Trigonal Mg4RhAu2Ag from first principles

The starting structure is a calculated one from the Alexandria database (agm004799258).

How was it computed?
The geometry is from r2SCAN (our DFT code, 500 eV cutoff) under symmetry constraints. Values from PBEsol (our DFT code) and the machine-learned potential PET-MAD-S 1.6 follow a separate relaxation.

Computing times, on virtual CPUs of a shared AMD EPYC server
Method | k-points | One run
r2SCAN (our DFT code) | 9×9×9 | 74 s on 1 CPU
r2SCAN (VASP) | 9×9×9 | not given
PBEsol (our DFT code) | 9×9×9 | 47 s on 1 CPU
r2SCAN+SOC (our DFT code) | 9×9×9 | 95 s on 2 CPUs
HSE06 (our DFT code) | 9×9×9 | 43 s on 16 CPUs
PET-MAD-S 1.6 | n/a | under 1 s on 1 CPU
One run is the wall time to compute the 8-atom cell from scratch, at fixed geometry with those k-points, plus any analysis of its bands, orbitals and charges, which differs between methods.

The density of states is a broadened average over interpolated bands, and can be 20% or more from the value at the Fermi level itself.

Where are the atoms?
The crystal is trigonal, R-3m (No. 166, hexagonal axes), with a = 4.543 Å, c = 22.489 Å. Its sites are Mg 6c (0, 0, 0.1213), 6c (0, 0, 0.3717); Rh 3a (0, 0, 0); Ag 3b (0, 0, 1/2); Au 6c (0, 0, 0.2505).

What is known of its stability?
At 0 K, PBEsol finds no imaginary vibration at the zone centre.

What does the calculation predict?
Property | Method and value
Formation energy (eV/atom) | r2SCAN gives −0.492, PBEsol gives −0.473, PET-MAD-S 1.6 gives −0.501
Volume per atom (Å³) | r2SCAN gives 16.75, PBEsol gives 16.56, PET-MAD-S 1.6 gives 16.65
Bulk modulus (GPa) | PBEsol gives 96, PET-MAD-S 1.6 gives 88
Density of states at E_F (states/eV per atom) | r2SCAN gives 0.32, PBEsol gives 0.33
Highest phonon at Γ (cm⁻¹) | PBEsol gives 283, PET-MAD-S 1.6 gives 287

It has no band gap in r2SCAN. It has none in HSE06 either.